Crystal record: Cu5NiO8 (R-3m)

Cu5NiO8 was modelled from Ni3O4 (I41/amd; itself made from Mn3O4 by substitution) by replacing 83.3% of the Ni by Cu in an ordered pattern.

Method
PBE: plane-wave DFT (VASP), gave the structure
CHGNet 0.3.0: machine-learned potential, relaxed for itself

Computing times, on virtual CPUs of a shared server
Method | k-points | One run
PBE (VASP) | 8×8×8 | 3.7 min on 12 CPUs
CHGNet 0.3.0 | n/a | under 1 s on 1 CPU
One run is the wall time to compute the 14-atom cell from scratch, at fixed geometry with those k-points, plus any analysis of its bands, orbitals and charges, which differs between methods.

PBE often misses the gap of magnetic compounds like this one. The density of states is a broadened average over interpolated bands, and can be 20% or more from the value at the Fermi level itself. Bulk Cu5NiO8 was computed with parallel spins. At its relaxed geometry under PBE, one antiparallel start ends about 25 meV per magnetic atom higher, and no other order was tried.

Structure
data_Cu5NiO8
_symmetry_space_group_name_H-M 'R-3m'
_symmetry_Int_Tables_number 166
_cell_length_a 5.858
_cell_length_b 5.858
_cell_length_c 14.494
_cell_angle_alpha 90
_cell_angle_beta 90
_cell_angle_gamma 120
loop_
_atom_site_label
_atom_site_fract_x
_atom_site_fract_y
_atom_site_fract_z
O1 0 0 0.2645
O2 0.1831 0.3663 0.086
Cu1 0 0 0.1298
Cu2 0 0.5 0
Ni1 0 0 0.5

Properties
Formation energy (eV/atom): PBE gives −0.544
Spin moment per atom (μB): PBE gives 0.27
Volume per atom (Å³): PBE gives 10.26, CHGNet 0.3.0 gives 10.23
Bulk modulus (GPa): CHGNet 0.3.0 gives 143
Density of states within 0.4 eV of E_F (states/eV per atom): PBE gives 0.74

It has no band gap in PBE, and the states at the Fermi level are mainly Cu d and O p. In GPAW, PBE gives a formation energy of −0.489 eV/atom. Local-orbital PBEsol in the program SIESTA disagrees on the spin moment per atom, giving 0.00 μB.

Stability
At 0 K, CHGNet 0.3.0 finds no imaginary vibration at the zone centre. Its PBE energy of mixing from Ni3O4 and Cu3O4 in the Fd-3m structure is −39 meV/atom.